Computed properties of Zr3GeAs (Cmcm)

This crystal was modelled from Zr3GeN (Cmcm) by replacing N by As.

The geometry is from r2SCAN (our DFT code, 500 eV cutoff) under symmetry constraints. Values from the hybrid HSE06 (our DFT code) and PBEsol (our DFT code) follow a separate relaxation.

Computing times, on virtual CPUs of a shared AMD EPYC server
Method | k-points | One run
r2SCAN (our DFT code) | 9×9×3 | 68 s on 1 CPU
PBEsol (our DFT code) | 9×9×3 | 50 s on 1 CPU
r2SCAN+D3(BJ) (our DFT code) | 9×9×3 | 52 s on 1 CPU
HSE06 (our DFT code) | 9×9×3 | 67 s on 8 CPUs
One run is the wall time to compute the 10-atom cell from scratch, at fixed geometry with those k-points, plus any analysis of its bands, orbitals and charges, which differs between methods.

HSE06 tends to make a metal's bands too wide and its moments too large, so a GGA is often nearer to measurement. The density of states is a broadened average over interpolated bands, and can be 20% or more from the value at the Fermi level itself.

Property | Method and value
Formation energy (eV/atom) | r2SCAN gives −0.894, HSE06 gives −0.909, PBEsol gives −0.832
Volume per atom (Å³) | r2SCAN gives 21.20, HSE06 gives 20.97, PBEsol gives 20.52
Bulk modulus (GPa) | r2SCAN gives 115, HSE06 gives 120, PBEsol gives 120
Density of states at E_F (states/eV per atom) | r2SCAN gives 0.66, HSE06 gives 0.50, PBEsol gives 0.76
Shear modulus (GPa) | r2SCAN gives 39, HSE06 gives 45, PBEsol gives 37
Debye temperature from elasticity (K) | r2SCAN gives 294, HSE06 gives 315, PBEsol gives 287

It has no band gap in r2SCAN, and the states at the Fermi level are mainly Zr d. It has none in HSE06 either. VdW-DF2 in the program VASP disagrees on the volume per atom, giving 22.94 Å³.

At 0 K, PBEsol finds no imaginary vibration at the zone centre, though the machine-learned potential PET-OMAD-S finds a vibration that is very soft or unstable.

data_Zr3GeAs
_symmetry_space_group_name_H-M 'Cmcm'
_symmetry_Int_Tables_number 63
_cell_length_a 3.766
_cell_length_b 12.327
_cell_length_c 9.135
_cell_angle_alpha 90
_cell_angle_beta 90
_cell_angle_gamma 90
loop_
_atom_site_label
_atom_site_fract_x
_atom_site_fract_y
_atom_site_fract_z
As1 0 0 0
Ge1 0 0.2499 0.25
Zr1 0 0.0917 0.75
Zr2 0 0.6496 0.0544